Relaxed structures: SnSe

In a sheet of SnSe, every Se atom was replaced by S or Te. Each began in the structure of SnSe, and the atoms and the in-plane lattice relaxed within its symmetry.

A sheet of SnSe, relaxed in r2SCAN (GPAW) (doubtful: it relaxed to a cell whose proportions differ from the given one's by over 8%):
4
Lattice="4.5924 0 0 0 4.1583 0 0 0 16.0406" pbc="T T F"
Sn 0.069 3.119 6.558
Se 2.802 1.04 6.819
Se 0.506 3.119 9.221
Sn 2.365 1.04 9.482

A sheet of SnS, relaxed in PBEsol (VASP):
4
Lattice="4.0936 0 0 0 4.0437 0 0 0 15.5762" pbc="T T F"
Sn 0.336 3.033 6.372
S 2.223 1.011 6.652
S 0.176 3.033 8.924
Sn 2.383 1.011 9.204

A sheet of SnS, relaxed in LDA (CP2K):
4
Lattice="4.0944 0 0 0 3.9833 0 0 0 15.5762" pbc="T T F"
Sn 0.376 2.987 6.335
S 2.183 0.996 6.714
S 0.136 2.987 8.862
Sn 2.423 0.996 9.241

A sheet of SnTe, relaxed in PBEsol (VASP):
4
Lattice="4.4755 0 0 0 4.4755 0 0 0 15.9171" pbc="T T F"
Te 2.517 1.119 6.391
Sn 0.28 3.357 6.641
Sn 2.517 1.119 9.276
Te 0.28 3.357 9.526

A sheet of SnTe, relaxed in r2SCAN (GPAW):
4
Lattice="4.5403 0 0 0 4.5397 0 0 0 15.9171" pbc="T T F"
Te 2.554 1.135 6.429
Sn 0.284 3.405 6.603
Sn 2.554 1.135 9.314
Te 0.284 3.405 9.489

A sheet of SnS, held on the lattice of SnSe, relaxed in PBEsol (VASP):
4
Lattice="4.2415 0 0 0 4.2379 0 0 0 16.0406" pbc="T T F"
Sn 0.437 3.178 6.661
S 2.214 1.059 6.854
S 0.093 3.178 9.186
Sn 2.558 1.059 9.379

A sheet of SnS, held on the lattice of SnSe, relaxed in r2SCAN (GPAW) (doubtful: it relaxed to a cell whose proportions differ from the given one's by over 8%):
4
Lattice="4.5958 0 0 0 4.1572 0 0 0 16.0406" pbc="T T F"
Sn 0.596 3.118 6.596
S 2.277 1.039 6.959
S 4.575 3.118 9.082
Sn 2.894 1.039 9.445

A sheet of SnS, held on the lattice of SnSe, relaxed in LDA (CP2K):
4
Lattice="4.2449 0 0 0 4.192 0 0 0 16.0406" pbc="T T F"
Sn 0.451 3.144 6.652
S 2.202 1.048 6.888
S 0.08 3.144 9.153
Sn 2.574 1.048 9.388
